Relaxed structures from a DFT study of interstitial W in HfO2 (P42/nmc)

They can include metastable forms and reference structures, such as a clean host or a free molecule. Learned potentials proposed many of the starting structures, and made any amorphous part.

A periodic cell (Hf20O40W, charge +4), relaxed in r2SCAN:
61
Lattice="3.5764 7.1528 -5.2019 3.5764 7.1528 5.2019 7.1528 -3.5764 -5.2019" pbc="T T T"
O 9.802 2.74 -7.964
O 7.948 4.453 -7.561
Hf 6.222 4.418 -6.453
Hf 9.725 4.441 -6.511
O 6.3 6.583 -5.49
O 6.253 2.624 -5.436
O 9.793 2.658 -5.438
O 9.824 6.202 -5.419
O 13.419 9.689 -5.429
O 8.026 0.86 -5.032
O 4.614 4.427 -5.002
O 8.018 4.428 -5.033
O 11.493 8.068 -4.95
O 8.207 8.06 -4.742
Hf 7.849 -0.823 -3.889
Hf 8.022 2.643 -3.948
Hf 4.55 2.664 -3.92
Hf 4.287 6.059 -3.898
Hf 8.192 6.114 -3.897
Hf 11.566 6.314 -3.919
W 6.245 8.026 -3.941
Hf 11.613 9.798 -3.852
Hf 8.199 9.979 -3.895
O 6.231 6.061 -3.113
O 6.244 10.002 -3.142
O 2.675 2.594 -2.958
O 6.213 -1.129 -2.796
O 9.751 2.552 -2.845
O 6.292 2.752 -2.85
O 9.831 6.44 -2.805
O 9.839 9.748 -2.75
O 7.924 0.806 -2.376
O 4.582 0.872 -2.388
O 4.395 4.411 -2.384
O 8.12 4.5 -2.374
O 4.835 8.042 -2.4
O 7.652 8.034 -2.39
O 11.683 8.014 -2.359
O 8.073 11.624 -2.383
Hf 2.655 0.86 -1.79
Hf 6.264 4.428 -1.425
Hf 6.198 11.595 -1.428
Hf 9.896 8 -1.311
Hf 6.246 0.911 -1.186
Hf 2.676 4.411 -1.235
Hf 9.794 4.382 -1.187
Hf 6.242 8.01 -0.887
O 2.633 2.318 -0.31
O 6.278 6.102 -0.267
O 6.227 9.923 -0.27
O 6.218 2.759 -0.226
O 9.802 6.244 -0.219
O 4.317 4.458 0.192
O 8.147 4.376 0.261
O 4.464 8.02 0.265
O 8.013 8.006 0.274
O 0.715 0.82 0.441
Hf 8.052 6.136 1.284
Hf 4.337 6.215 1.284
O 6.213 6.286 2.244
O 4.306 8.01 2.805

A periodic cell (Hf20O40W, charge +2), relaxed in r2SCAN:
61
Lattice="3.5764 7.1528 -5.2019 3.5764 7.1528 5.2019 7.1528 -3.5764 -5.2019" pbc="T T T"
O 9.788 2.711 -8.035
O 8.018 4.504 -7.54
Hf 9.845 4.459 -6.577
Hf 6.272 4.478 -6.437
O 6.228 2.652 -5.476
O 9.873 2.711 -5.479
O 13.433 9.783 -5.461
O 9.833 6.21 -5.444
O 6.269 6.346 -5.395
O 8.079 0.94 -4.98
O 4.512 4.427 -4.99
O 8.022 4.421 -4.982
O 8.122 8.046 -4.933
O 11.548 8.063 -4.942
Hf 7.911 -0.767 -3.904
Hf 4.508 2.655 -3.91
Hf 8.047 2.68 -3.903
Hf 4.344 6.121 -3.909
Hf 8.186 6.129 -3.906
Hf 11.653 6.295 -3.902
W 6.263 8.045 -3.906
Hf 11.624 9.835 -3.911
Hf 8.178 9.972 -3.909
O 2.693 2.63 -2.85
O 9.821 2.604 -2.873
O 6.276 2.758 -2.871
O 6.261 6.185 -2.879
O 6.259 9.902 -2.873
O 6.217 -0.934 -2.823
O 9.88 6.298 -2.824
O 9.884 9.803 -2.832
O 4.528 0.922 -2.38
O 7.997 0.874 -2.353
O 4.424 4.475 -2.369
O 8.103 4.489 -2.355
O 4.561 8.041 -2.421
O 7.96 8.05 -2.417
O 8.098 11.616 -2.37
O 11.656 8.011 -2.336
Hf 2.682 0.893 -1.492
Hf 6.253 4.479 -1.365
Hf 9.828 8.057 -1.374
Hf 6.27 11.616 -1.366
Hf 6.252 0.886 -1.245
Hf 2.673 4.459 -1.236
Hf 9.845 4.48 -1.245
Hf 6.261 8.05 -1.118
O 6.241 2.735 -0.258
O 2.683 2.592 -0.189
O 6.289 6.205 -0.232
O 9.844 6.306 -0.242
O 6.233 9.893 -0.229
O 4.435 4.513 0.211
O 7.997 8.038 0.242
O 4.523 8.057 0.24
O 0.83 0.892 0.264
O 8.123 4.454 0.258
Hf 8.022 6.223 1.298
Hf 4.436 6.285 1.289
O 6.25 6.31 2.348
O 4.417 8.019 2.819

A periodic cell (Hf20O40W, charge +6), relaxed in r2SCAN:
61
Lattice="3.5764 7.1528 -5.2019 3.5764 7.1528 5.2019 7.1528 -3.5764 -5.2019" pbc="T T T"
O 9.748 2.65 -7.92
O 8.009 4.463 -7.577
Hf 9.868 4.449 -6.528
Hf 6.237 4.533 -6.474
O 6.044 6.494 -5.576
O 6.233 2.695 -5.427
O 9.828 2.691 -5.408
O 9.826 6.29 -5.398
O 13.501 9.831 -5.374
O 8.004 0.983 -5.101
O 8.028 4.493 -5.052
O 4.445 4.351 -5.026
O 11.603 8.15 -5.041
O 7.847 8.012 -4.745
O 4.391 8.013 -4.605
Hf 7.816 -0.644 -4
Hf 8.063 2.735 -3.999
Hf 11.678 6.375 -3.97
Hf 4.643 2.613 -3.873
Hf 4.19 5.922 -3.859
Hf 8.355 6.085 -3.859
W 6.134 7.921 -3.931
Hf 8.202 10.02 -3.891
Hf 11.585 9.812 -3.813
O 6.262 6.179 -3.235
O 6.211 9.644 -3.14
O 2.732 2.629 -2.98
O 6.266 -1.031 -2.791
O 6.382 2.679 -2.786
O 9.739 2.663 -2.787
O 9.947 6.275 -2.761
O 9.822 9.77 -2.76
O 8.088 0.754 -2.464
O 4.608 0.89 -2.364
O 4.472 4.438 -2.381
O 8.048 4.577 -2.396
O 11.628 8.005 -2.418
O 8.009 11.567 -2.409
O 4.735 7.779 -2.268
O 7.832 7.896 -2.321
Hf 2.701 0.899 -1.741
Hf 6.383 0.868 -1.355
Hf 2.642 4.439 -1.273
Hf 6.263 4.357 -1.272
Hf 9.786 4.447 -1.312
Hf 9.805 8.051 -1.338
Hf 6.251 11.704 -1.284
Hf 6.272 8.009 -0.902
O 2.453 2.451 -0.355
O 6.274 6.115 -0.251
O 6.109 9.907 -0.346
O 6.086 2.617 -0.195
O 9.824 6.235 -0.208
O 8.029 4.344 0.195
O 4.34 4.464 0.192
O 8.034 8.005 0.301
O 4.459 8.051 0.301
Hf 8.038 6.1 1.284
Hf 4.347 6.268 1.316
O 6.24 6.246 2.273
O 4.382 7.944 2.855

A periodic cell (Hf20O40W, charge +3, atomic moments summing to 0.9 μB), relaxed in r2SCAN:
61
Lattice="3.5764 7.1528 -5.2019 3.5764 7.1528 5.2019 7.1528 -3.5764 -5.2019" pbc="T T T"
O 9.781 2.737 -8.037
O 7.972 4.468 -7.55
Hf 9.812 4.425 -6.581
Hf 6.243 4.462 -6.43
O 6.223 2.622 -5.472
O 9.834 2.673 -5.478
O 13.43 9.739 -5.464
O 9.825 6.182 -5.441
O 6.257 6.392 -5.447
O 8.059 0.888 -5.001
O 4.534 4.406 -4.991
O 8 4.406 -5
O 11.525 8.051 -4.958
O 8.123 8.02 -4.855
Hf 7.865 -0.797 -3.903
Hf 4.515 2.641 -3.914
Hf 8.022 2.647 -3.94
Hf 4.309 6.079 -3.91
Hf 8.183 6.092 -3.906
Hf 11.611 6.29 -3.918
W 6.243 8.021 -3.915
Hf 11.605 9.8 -3.89
Hf 8.173 9.953 -3.905
O 6.24 6.144 -2.963
O 6.236 9.905 -2.975
O 2.673 2.584 -2.897
O 9.775 2.553 -2.874
O 6.272 2.748 -2.871
O 6.196 -1.024 -2.822
O 9.852 6.337 -2.826
O 9.854 9.734 -2.825
O 7.953 0.824 -2.368
O 4.536 0.887 -2.372
O 4.396 4.442 -2.376
O 8.095 4.481 -2.365
O 4.625 8.023 -2.385
O 7.854 8.03 -2.375
O 11.659 7.998 -2.351
O 8.08 11.593 -2.374
Hf 2.653 0.862 -1.626
Hf 6.24 4.428 -1.39
Hf 9.816 8.025 -1.38
Hf 6.229 11.599 -1.393
Hf 6.244 0.864 -1.225
Hf 2.658 4.405 -1.229
Hf 9.8 4.434 -1.225
Hf 6.239 8.011 -1.004
O 2.661 2.485 -0.251
O 6.208 2.715 -0.257
O 6.211 9.885 -0.251
O 6.272 6.141 -0.247
O 9.807 6.269 -0.239
O 8.111 4.4 0.249
O 4.375 4.471 0.208
O 0.795 0.857 0.33
O 4.501 8.021 0.265
O 7.974 8.006 0.271
Hf 4.377 6.235 1.286
Hf 8.011 6.16 1.289
O 6.218 6.296 2.306
O 4.354 7.996 2.82

A periodic cell (Hf20O40W, charge +5, atomic moments summing to 0.9 μB), relaxed in r2SCAN:
61
Lattice="3.5764 7.1528 -5.2019 3.5764 7.1528 5.2019 7.1528 -3.5764 -5.2019" pbc="T T T"
O 9.789 2.733 -7.945
O 7.947 4.452 -7.568
Hf 6.217 4.444 -6.454
Hf 9.724 4.43 -6.498
O 6.306 6.57 -5.525
O 6.26 2.642 -5.418
O 9.79 2.639 -5.422
O 9.809 6.218 -5.397
O 13.448 9.732 -5.411
O 8.01 0.859 -5.035
O 4.572 4.412 -5.01
O 8.04 4.422 -5.039
O 11.524 8.085 -4.969
O 8.147 8.053 -4.714
Hf 8.021 2.639 -3.953
W 6.252 8.026 -3.961
Hf 7.783 -0.786 -3.867
Hf 4.576 2.638 -3.915
Hf 4.247 6.016 -3.883
Hf 8.251 6.073 -3.884
Hf 11.599 6.328 -3.93
Hf 8.239 10.02 -3.879
Hf 11.608 9.801 -3.837
O 6.235 6.131 -3.177
O 6.238 9.937 -3.208
O 2.692 2.615 -2.966
O 6.182 -1.096 -2.762
O 9.739 2.574 -2.818
O 6.306 2.729 -2.818
O 9.853 6.41 -2.772
O 9.849 9.748 -2.728
O 7.948 0.78 -2.378
O 4.577 0.878 -2.4
O 4.423 4.442 -2.382
O 8.095 4.524 -2.383
O 7.654 8.038 -2.4
O 11.684 8.008 -2.363
O 4.824 8.053 -2.414
O 8.048 11.592 -2.38
Hf 2.655 0.859 -1.805
Hf 6.261 4.403 -1.37
Hf 6.204 11.622 -1.374
Hf 9.901 8.009 -1.295
Hf 6.253 0.893 -1.214
Hf 2.683 4.392 -1.243
Hf 9.784 4.402 -1.22
Hf 6.238 8.014 -0.906
O 2.656 2.322 -0.343
O 6.296 6.116 -0.282
O 6.195 9.914 -0.283
O 6.191 2.721 -0.204
O 9.817 6.224 -0.195
O 8.107 4.364 0.233
O 4.355 4.471 0.185
O 4.443 8.021 0.25
O 8.03 8.003 0.257
O 0.792 0.829 0.461
Hf 8.017 6.123 1.271
Hf 4.314 6.237 1.285
O 6.195 6.262 2.238
O 4.31 8.01 2.794

A periodic cell (Hf48O96W, charge +4), relaxed in r2SCAN:
145
Lattice="0 -7.1528 10.4038 7.1528 -10.7293 0 7.1528 10.7293 0" pbc="T T T"
O 8.127 -6.21 0.225
O 4.367 -2.727 0.208
O 4.383 4.535 0.221
O 8.167 7.995 0.208
O 4.478 -6.306 0.275
O 11.624 -2.656 0.306
O 8.025 -2.648 0.305
O 7.978 0.89 0.295
O 11.693 0.883 0.296
O 8.064 4.433 0.277
O 7.883 -9.85 0.522
O 4.643 0.921 0.528
Hf 7.9 -7.886 1.306
Hf 4.473 -4.522 1.28
Hf 8.038 -4.422 1.299
Hf 11.623 -4.417 1.313
Hf 0.742 -1.076 1.297
Hf 4.605 -1.055 1.294
Hf 8.059 -0.884 1.341
Hf 11.597 -0.889 1.34
W 2.685 0.906 1.312
Hf 8.068 2.669 1.331
Hf 11.604 2.663 1.333
Hf 4.632 2.872 1.307
Hf 8.043 6.206 1.29
O 9.849 -7.866 2.094
O 2.668 -1.04 2.113
O 6.254 -4.48 2.325
O 9.828 -4.498 2.339
O 2.685 -4.425 2.292
O 9.835 2.687 2.344
O 6.259 6.255 2.321
O 6.226 -8.135 2.4
O 9.829 -0.919 2.366
O 6.277 -0.803 2.396
O 13.384 -0.815 2.399
O 6.295 2.616 2.405
O 8.403 -9.798 2.888
O 4.467 -6.264 2.869
O 8.01 -6.293 2.884
O 0.854 -2.663 2.859
O 8.035 -2.68 2.888
O 11.623 -2.686 2.89
O 4.504 -2.65 2.855
O 4.118 0.902 2.892
O 8.069 0.89 2.895
O 11.592 0.881 2.895
O 4.508 4.456 2.887
O 8.052 4.479 2.871
Hf 6.205 -9.838 3.933
Hf 2.685 -6.298 3.918
Hf 6.233 -6.249 3.937
Hf 9.834 -6.183 3.877
Hf 2.68 -2.757 3.864
Hf 6.254 -2.683 3.94
Hf 13.403 -2.68 3.944
Hf 9.825 -2.648 3.906
Hf 6.298 0.886 3.933
Hf 9.829 0.89 3.917
Hf 6.287 4.48 3.944
Hf 2.682 0.894 4.359
O 2.679 -4.488 4.877
O 6.242 -4.471 4.943
O 13.432 -4.467 4.943
O 9.832 -4.445 4.933
O 6.196 -0.89 4.949
O 9.832 2.644 4.93
O 6.318 -11.616 4.95
O 6.292 -8.049 4.96
O 9.843 -7.932 4.985
O 2.683 -0.999 4.992
O 9.832 -0.877 4.968
O 6.22 2.679 4.96
O 4.567 -9.847 5.438
O 7.946 0.881 5.438
O 4.474 -6.278 5.474
O 8.02 -6.218 5.496
O 11.653 -6.211 5.498
O 0.866 -2.707 5.464
O 4.499 -2.711 5.464
O 8.032 -2.662 5.477
O 11.64 -2.661 5.478
O 8.036 4.45 5.475
O 8.089 -9.83 5.56
O 4.43 0.898 5.562
Hf 8.03 -11.69 6.541
Hf 4.538 -8.076 6.491
Hf 8.04 -7.978 6.54
Hf 11.622 -7.972 6.535
Hf 0.817 -4.467 6.48
Hf 4.543 -4.469 6.484
Hf 8.063 -4.44 6.503
Hf 11.607 -4.435 6.507
Hf 4.48 -0.962 6.539
Hf 8.049 -0.89 6.513
Hf 11.625 -0.889 6.514
Hf 7.974 2.651 6.493
O 2.679 -4.51 7.448
O 6.246 -11.639 7.546
O 2.68 -8.01 7.472
O 6.309 -4.41 7.545
O 13.36 -4.412 7.545
O 6.268 -0.912 7.542
O 9.836 -0.748 7.529
O 9.831 -11.743 7.569
O 6.291 -8.084 7.559
O 9.833 -8.044 7.572
O 9.834 -4.491 7.555
O 6.22 2.637 7.559
O 4.48 -9.793 8.046
O 0.776 -6.257 8.043
O 4.583 -6.246 8.045
O 8.037 0.931 8.047
O 8.035 -13.439 8.066
O 8.07 -9.894 8.117
O 8.041 -6.281 8.107
O 11.628 -6.285 8.107
O 4.476 -2.711 8.067
O 8.096 -2.625 8.071
O 11.574 -2.631 8.071
O 4.441 0.824 8.117
Hf 2.679 -6.249 8.662
Hf 6.225 -13.401 9.069
Hf 2.686 -9.948 9.061
Hf 6.276 -9.854 9.074
Hf 9.832 -9.789 9.138
Hf 9.834 -6.28 9.103
Hf 9.833 -2.762 9.143
Hf 6.287 -2.66 9.06
Hf 2.675 -2.574 9.088
Hf 6.237 0.868 9.063
Hf 6.306 -6.256 9.175
Hf 13.362 -6.274 9.176
O 6.245 -11.626 10.137
O 9.817 -11.565 10.135
O 2.667 -4.817 10.135
O 9.854 -0.965 10.091
O 6.28 -0.895 10.138
O 6.3 -15.168 10.15
O 6.208 -8.086 10.153
O 13.451 -8.105 10.155
O 9.834 -8.016 10.189
O 2.711 -7.664 10.153
O 9.839 -4.529 10.172
O 6.232 -4.417 10.152

A periodic cell (Hf48O96W, charge +2), relaxed in r2SCAN:
145
Lattice="0 -7.1528 10.4038 7.1528 -10.7293 0 7.1528 10.7293 0" pbc="T T T"
O 8.078 -6.204 0.249
O 4.443 -2.737 0.246
O 4.444 4.526 0.249
O 8.079 7.994 0.246
O 4.472 -6.277 0.28
O 8.049 -2.662 0.28
O 11.623 -2.663 0.28
O 0.834 0.895 0.296
O 4.537 0.896 0.298
O 8.018 0.895 0.278
O 11.655 0.895 0.278
O 8.05 4.453 0.281
Hf 7.917 -7.907 1.304
Hf 4.472 -4.514 1.305
Hf 8.048 -4.425 1.303
Hf 11.625 -4.425 1.304
Hf 0.764 -1.032 1.301
Hf 4.604 -1.033 1.3
Hf 8.082 -0.884 1.296
Hf 11.591 -0.884 1.297
W 2.685 0.894 1.3
Hf 8.08 2.673 1.3
Hf 11.593 2.673 1.3
Hf 4.604 2.823 1.303
Hf 8.049 6.216 1.305
O 9.837 -7.986 2.309
O 6.261 -4.472 2.313
O 9.837 -4.515 2.319
O 2.684 -4.422 2.318
O 2.684 -0.959 2.305
O 9.836 -0.903 2.335
O 9.836 2.69 2.332
O 6.26 6.258 2.313
O 6.204 -8.062 2.356
O 6.318 -0.877 2.353
O 13.355 -0.877 2.353
O 6.317 2.668 2.357
O 8.127 -9.836 2.817
O 4.393 0.892 2.817
O 8.018 -6.291 2.876
O 4.457 -6.23 2.88
O 0.865 -2.65 2.872
O 4.503 -2.651 2.871
O 8.061 -2.711 2.883
O 11.613 -2.711 2.883
O 8.064 0.895 2.89
O 11.608 0.894 2.889
O 4.502 4.44 2.877
O 8.063 4.499 2.88
Hf 6.255 -9.835 3.881
Hf 2.683 -6.259 3.92
Hf 6.235 -6.256 3.924
Hf 9.836 -6.239 3.886
Hf 2.684 -2.698 3.887
Hf 6.279 -2.679 3.926
Hf 9.837 -2.68 3.91
Hf 13.395 -2.679 3.926
Hf 6.265 0.893 3.881
Hf 9.836 0.898 3.918
Hf 6.286 4.473 3.925
Hf 2.684 0.9 4.087
O 6.29 -11.608 4.917
O 6.279 -8.058 4.927
O 2.684 -4.469 4.92
O 6.251 -4.468 4.93
O 9.837 -4.465 4.919
O 13.423 -4.468 4.93
O 6.23 -0.879 4.917
O 9.837 -0.892 4.936
O 6.242 2.671 4.927
O 9.837 2.678 4.935
O 9.837 -7.998 4.96
O 2.684 -0.934 4.96
O 4.496 -9.837 5.473
O 8.092 -9.832 5.475
O 4.484 -6.265 5.473
O 8.039 -6.241 5.485
O 11.635 -6.241 5.485
O 0.888 -2.691 5.477
O 4.479 -2.692 5.477
O 8.033 -2.672 5.481
O 11.64 -2.672 5.481
O 4.428 0.898 5.476
O 8.025 0.892 5.473
O 8.037 4.465 5.473
Hf 8.054 -11.641 6.506
Hf 4.493 -8.056 6.5
Hf 8.05 -8.025 6.507
Hf 11.623 -8.025 6.507
Hf 0.874 -4.468 6.498
Hf 4.494 -4.468 6.498
Hf 8.05 -4.461 6.504
Hf 11.623 -4.46 6.504
Hf 4.466 -0.912 6.506
Hf 8.056 -0.886 6.506
Hf 11.618 -0.886 6.505
Hf 8.028 2.673 6.499
O 6.257 -11.625 7.52
O 9.836 -11.647 7.541
O 6.272 -8.053 7.53
O 2.683 -8.006 7.53
O 9.836 -8.041 7.538
O 2.684 -4.506 7.528
O 6.275 -4.457 7.532
O 9.836 -4.481 7.524
O 13.398 -4.456 7.532
O 6.263 -0.896 7.519
O 9.837 -0.858 7.53
O 6.248 2.676 7.529
O 0.854 -6.254 8.047
O 4.513 -6.254 8.047
O 8.057 -13.425 8.079
O 4.462 -9.809 8.078
O 8.053 -9.847 8.076
O 8.042 -6.266 8.091
O 11.631 -6.267 8.091
O 4.463 -2.696 8.079
O 8.06 -2.67 8.081
O 11.613 -2.67 8.081
O 4.467 0.882 8.076
O 8.058 0.92 8.078
Hf 2.683 -6.256 8.921
Hf 6.257 -13.393 9.078
Hf 6.263 -9.852 9.075
Hf 2.684 -9.847 9.13
Hf 9.836 -9.826 9.094
Hf 6.263 -6.258 9.119
Hf 9.836 -6.264 9.091
Hf 13.409 -6.258 9.118
Hf 2.684 -2.663 9.13
Hf 6.263 -2.663 9.078
Hf 9.836 -2.692 9.105
Hf 6.258 0.878 9.075
O 6.29 -15.172 10.138
O 6.261 -11.622 10.113
O 9.836 -11.597 10.118
O 6.23 -8.074 10.136
O 13.443 -8.074 10.136
O 9.836 -8.032 10.139
O 9.837 -4.487 10.134
O 6.231 -4.442 10.138
O 6.261 -0.892 10.112
O 9.837 -0.917 10.113
O 2.686 -7.964 10.187
O 2.686 -4.549 10.189

A periodic cell (Hf48O96W, charge +6), relaxed in r2SCAN:
145
Lattice="0 -7.1528 10.4038 7.1528 -10.7293 0 7.1528 10.7293 0" pbc="T T T"
O 7.862 -5.898 0.143
O 7.948 0.877 0.238
O 11.738 0.872 0.246
O 7.96 4.331 0.241
O 7.92 7.707 0.151
O 4.472 -6.327 0.259
O 11.681 -2.66 0.285
O 4.067 -2.603 0.327
O 7.86 -2.565 0.292
O 4.067 4.386 0.328
O 4.019 0.907 0.439
O 7.675 -9.834 0.75
Hf 7.789 -7.552 1.158
Hf 4.481 -4.502 1.209
Hf 11.642 -4.474 1.236
Hf 0.662 -1.366 1.172
Hf 11.668 -0.898 1.304
W 2.272 0.913 1.305
Hf 11.664 2.646 1.297
Hf 8.123 -4.251 1.398
Hf 4.651 -1 1.365
Hf 8.169 -0.839 1.365
Hf 8.178 2.598 1.351
Hf 4.668 2.792 1.382
Hf 8.123 6.028 1.364
O 9.737 -8.099 2.031
O 2.597 -0.802 2.053
O 6.254 -4.285 2.253
O 6.275 6.073 2.27
O 6.27 -8.03 2.368
O 2.733 -4.463 2.358
O 9.9 -4.463 2.397
O 9.934 -0.897 2.372
O 13.43 -0.908 2.368
O 6.368 -0.814 2.356
O 6.391 2.631 2.363
O 9.93 2.667 2.361
O 8.076 -6.202 2.794
O 0.93 -2.717 2.795
O 4.551 -6.215 2.857
O 11.711 -2.717 2.865
O 8.139 -2.632 2.887
O 4.462 -2.465 2.908
O 4.384 0.934 2.895
O 8.165 0.892 2.864
O 11.715 0.895 2.866
O 4.476 4.282 2.899
O 8.148 4.43 2.872
O 8.346 -9.817 3.05
Hf 6.35 -9.824 3.876
Hf 2.789 -6.298 3.911
Hf 6.29 -6.276 3.947
Hf 6.291 -2.668 3.931
Hf 9.943 -2.594 3.899
Hf 13.458 -2.626 3.949
Hf 6.344 0.915 3.912
Hf 9.95 0.923 3.92
Hf 6.322 4.504 3.914
Hf 9.868 -6.095 3.967
Hf 2.708 -2.82 3.951
Hf 2.828 0.884 4.324
O 6.515 -11.576 4.906
O 6.484 -8.071 4.926
O 9.941 -7.93 4.922
O 2.837 -4.539 4.948
O 6.367 -4.471 4.898
O 13.492 -4.442 4.91
O 6.248 -0.851 4.931
O 6.225 2.703 4.946
O 9.971 2.668 4.948
O 9.897 -4.344 4.979
O 2.811 -1.015 4.957
O 9.909 -0.841 4.979
O 4.644 -9.834 5.438
O 8.173 -6.193 5.441
O 0.998 -2.74 5.431
O 11.756 -2.584 5.443
O 8.031 0.937 5.42
O 4.639 -6.307 5.461
O 11.662 -6.142 5.457
O 4.609 -2.74 5.484
O 8.053 -2.61 5.46
O 8.068 4.456 5.457
O 8.306 -9.837 5.62
O 4.493 0.905 5.581
Hf 8.082 -11.688 6.514
Hf 4.515 -8.081 6.512
Hf 8.118 -7.981 6.487
Hf 11.666 -7.928 6.473
Hf 0.833 -4.487 6.515
Hf 4.539 -4.5 6.492
Hf 8.115 -4.385 6.462
Hf 11.637 -4.369 6.489
Hf 4.525 -0.957 6.525
Hf 8.067 -0.83 6.471
Hf 11.611 -0.837 6.539
Hf 7.976 2.682 6.52
O 6.282 -11.63 7.492
O 6.342 -8.058 7.529
O 2.687 -7.975 7.492
O 2.706 -4.542 7.49
O 6.354 -4.494 7.531
O 13.372 -4.388 7.529
O 6.323 -0.947 7.536
O 9.83 -0.749 7.549
O 9.875 -11.746 7.569
O 9.906 -8.059 7.554
O 9.88 -4.495 7.559
O 6.221 2.676 7.556
O 8.047 -13.437 8.038
O 4.567 -6.269 8.044
O 8.123 -6.309 8.037
O 0.789 -6.24 8.029
O 11.56 -2.61 8.021
O 8.027 0.949 8.036
O 8.095 -9.888 8.127
O 4.462 -9.766 8.061
O 11.656 -6.263 8.057
O 4.488 -2.759 8.081
O 8.119 -2.703 8.05
O 4.469 0.765 8.086
Hf 2.688 -6.253 8.739
Hf 6.218 -13.292 9.012
Hf 6.307 -9.758 9.044
Hf 6.373 -6.265 9.016
Hf 6.324 -2.772 9.019
Hf 2.668 -9.959 9.068
Hf 9.887 -9.782 9.078
Hf 9.884 -6.294 9.06
Hf 13.364 -6.287 9.113
Hf 9.86 -2.797 9.122
Hf 2.694 -2.548 9.06
Hf 6.224 0.743 9.054
O 5.884 -11.49 9.996
O 6.318 -15.129 10.105
O 13.488 -8.136 10.118
O 5.945 -7.974 10.112
O 2.128 -7.759 10.092
O 2.11 -4.754 10.087
O 5.982 -4.539 10.127
O 5.977 -1.069 10.056
O 9.819 -1.018 10.122
O 9.809 -11.506 10.168
O 9.845 -8.029 10.187
O 9.846 -4.56 10.182

A periodic cell (Hf48O96W, charge +3, atomic moments summing to 0.9 μB), relaxed in r2SCAN:
145
Lattice="0 -7.1528 10.4038 7.1528 -10.7293 0 7.1528 10.7293 0" pbc="T T T"
O 8.097 -6.206 0.244
O 4.42 -2.741 0.236
O 4.421 4.527 0.242
O 8.105 7.992 0.237
O 4.473 -6.289 0.271
O 8.04 -2.659 0.285
O 11.628 -2.66 0.285
O 8.004 0.892 0.271
O 11.664 0.891 0.272
O 8.049 4.443 0.271
O 0.822 0.892 0.368
O 4.551 0.898 0.376
Hf 7.9 -7.893 1.302
Hf 4.473 -4.528 1.297
Hf 8.043 -4.419 1.301
Hf 11.625 -4.419 1.303
Hf 0.75 -1.052 1.296
Hf 4.613 -1.053 1.295
Hf 8.077 -0.885 1.304
Hf 11.589 -0.886 1.304
W 2.685 0.896 1.299
Hf 8.078 2.67 1.301
Hf 11.591 2.667 1.303
Hf 4.618 2.84 1.3
Hf 8.044 6.205 1.297
O 9.837 -7.966 2.223
O 2.681 -0.966 2.23
O 6.257 -4.477 2.317
O 9.834 -4.51 2.326
O 2.682 -4.427 2.308
O 9.833 -0.905 2.342
O 9.834 2.682 2.328
O 6.259 6.256 2.315
O 6.207 -8.086 2.362
O 6.305 -0.854 2.359
O 13.364 -0.855 2.359
O 6.309 2.647 2.363
O 8.201 -9.829 2.859
O 8.017 -6.296 2.877
O 4.459 -6.246 2.87
O 0.864 -2.65 2.865
O 4.499 -2.65 2.864
O 8.05 -2.7 2.881
O 11.617 -2.699 2.881
O 4.315 0.898 2.862
O 8.061 0.89 2.884
O 11.606 0.889 2.884
O 4.501 4.438 2.877
O 8.056 4.486 2.87
Hf 6.251 -9.842 3.881
Hf 2.681 -6.281 3.912
Hf 6.235 -6.257 3.929
Hf 9.835 -6.207 3.884
Hf 2.682 -2.735 3.879
Hf 6.268 -2.68 3.933
Hf 9.833 -2.665 3.902
Hf 13.399 -2.681 3.932
Hf 6.264 0.887 3.881
Hf 9.833 0.889 3.911
Hf 6.283 4.472 3.93
Hf 2.682 0.892 4.203
O 6.31 -11.608 4.923
O 6.29 -8.065 4.932
O 2.678 -4.485 4.899
O 6.24 -4.472 4.93
O 13.428 -4.472 4.931
O 9.832 -4.45 4.923
O 6.202 -0.878 4.923
O 9.835 -0.892 4.946
O 6.228 2.665 4.932
O 9.834 2.66 4.92
O 9.831 -7.971 4.954
O 2.688 -0.969 4.962
O 4.517 -9.847 5.455
O 8.112 -9.836 5.518
O 4.484 -6.277 5.468
O 8.026 -6.23 5.484
O 11.638 -6.231 5.484
O 0.877 -2.7 5.471
O 4.487 -2.705 5.472
O 8.02 -2.666 5.475
O 11.647 -2.669 5.475
O 4.402 0.896 5.519
O 7.998 0.882 5.454
O 8.032 4.453 5.466
Hf 8.042 -11.662 6.524
Hf 4.509 -8.075 6.483
Hf 8.043 -8.006 6.516
Hf 11.622 -8.008 6.518
Hf 0.85 -4.472 6.482
Hf 4.514 -4.477 6.486
Hf 11.615 -4.452 6.502
Hf 8.053 -4.45 6.501
Hf 4.466 -0.936 6.52
Hf 8.054 -0.887 6.507
Hf 11.61 -0.89 6.505
Hf 8.004 2.657 6.484
O 6.247 -11.634 7.527
O 6.273 -8.061 7.535
O 2.681 -7.985 7.485
O 9.832 -8.047 7.541
O 2.679 -4.531 7.48
O 9.833 -4.485 7.527
O 6.285 -4.441 7.533
O 13.384 -4.446 7.532
O 6.264 -0.902 7.526
O 9.834 -0.836 7.534
O 6.238 2.664 7.535
O 9.832 -11.66 7.55
O 0.819 -6.259 8.044
O 4.54 -6.247 8.048
O 8.055 -13.434 8.073
O 8.048 -9.861 8.092
O 4.458 -9.797 8.065
O 8.043 -6.275 8.086
O 11.623 -6.274 8.085
O 4.458 -2.703 8.073
O 8.067 -2.662 8.072
O 11.6 -2.665 8.072
O 4.463 0.872 8.093
O 8.057 0.931 8.066
Hf 2.678 -6.257 8.8
Hf 6.245 -13.398 9.068
Hf 2.681 -9.863 9.121
Hf 6.261 -9.855 9.071
Hf 9.832 -9.826 9.096
Hf 6.288 -6.261 9.127
Hf 9.832 -6.27 9.09
Hf 13.378 -6.263 9.125
Hf 2.68 -2.655 9.129
Hf 6.269 -2.665 9.066
Hf 9.833 -2.707 9.107
Hf 6.251 0.876 9.069
O 6.296 -15.174 10.135
O 6.257 -11.628 10.12
O 9.833 -11.594 10.121
O 6.218 -8.078 10.136
O 13.45 -8.079 10.138
O 9.834 -8.03 10.15
O 2.69 -7.893 10.143
O 2.684 -4.62 10.137
O 9.835 -4.499 10.139
O 6.225 -4.44 10.137
O 6.264 -0.895 10.118
O 9.837 -0.929 10.104
